Crystal record: Cs2FBr (P4/mmm)

This crystal was derived from Tl2ClBr (P4/mmm; itself made from TlCl by substitution) by replacing Tl by Cs, then replacing Cl by F.

The geometry is from PBE (Quantum ESPRESSO, 80 Ry cutoff) under symmetry constraints. Single-point runs followed with the hybrid HSE06@PBE (GPAW). Values from the machine-learned potential PET-MAD-S 1.6 and SCAN (GPAW) follow a separate relaxation.

Computing times, on virtual CPUs of a shared server
Method | k-points | One run
PBE (Quantum ESPRESSO) | 6×6×3 | not given
SCAN (GPAW) | 6×6×3 | 2.2 min on 4 CPUs
HSE06@PBE (GPAW) | 4×4×2 | 73 s on 2 CPUs
PET-MAD-S 1.6 | n/a | under 1 s on 1 CPU
One run is the wall time to compute the 4-atom cell from scratch, at fixed geometry with those k-points, plus any analysis of its bands, orbitals and charges, which differs between methods.

A machine-learned potential finds that this structure, once disturbed, distorts and gains at least 60 meV per atom. The formation energy's elemental references include the Br2 molecule.

The crystal is tetragonal (P4/mmm). Its primitive cell in POSCAR format:
Cs2FBr
1.0
4.0223 0 0
0 4.0223 0
0 0 8.2907
F Br Cs
1 1 2
Direct
0.5 0.5 0.5
0.5 0.5 0
0 0 0.7213
0 0 0.2787

Property | Method and value
Band gap (eV) | PBE gives 4.33, HSE06@PBE gives 5.45, SCAN gives 4.93
Formation energy (eV/atom) | PBE gives −2.148, PET-MAD-S 1.6 gives −2.416
Volume per atom (Å³) | PBE gives 33.53, PET-MAD-S 1.6 gives 31.95, SCAN gives 31.55
Long-wavelength refractive index | PBE gives 1.67
Highest TO phonon at Γ (cm⁻¹) | PBE gives 132, PET-MAD-S 1.6 gives 153

In PBE the gap is indirect; the valence edge is mainly Br p; the conduction edge is mainly Cs s.

At 0 K, PBE finds it unstable, with imaginary vibration at the zone centre (down to 61i cm⁻¹).